Relaxed structures: Lu6AuCd

Hydrostatic pressure was applied to Lu6AuCd. The atoms and the lattice relaxed at each pressure.

Lu6AuCd (Pm-3), at 2 GPa, relaxed in PBE (VASP):
{"group": "Pm-3", "cell": {"a": 5.846}, "sites": [["Au", "1a", 0, 0, 0], ["Cd", "1b", 0.5, 0.5, 0.5], ["Lu", "6f", 0, 0.5, 0.2481]]}

Lu6AuCd (Pm-3), at 4 GPa, relaxed in PBE (VASP):
{"group": "Pm-3", "cell": {"a": 5.788}, "sites": [["Au", "1a", 0, 0, 0], ["Cd", "1b", 0.5, 0.5, 0.5], ["Lu", "6f", 0, 0.5, 0.2481]]}

Lu6AuCd (Pm-3), at 6 GPa, relaxed in PBE (VASP):
{"group": "Pm-3", "cell": {"a": 5.736}, "sites": [["Au", "1a", 0, 0, 0], ["Cd", "1b", 0.5, 0.5, 0.5], ["Lu", "6f", 0, 0.5, 0.2481]]}
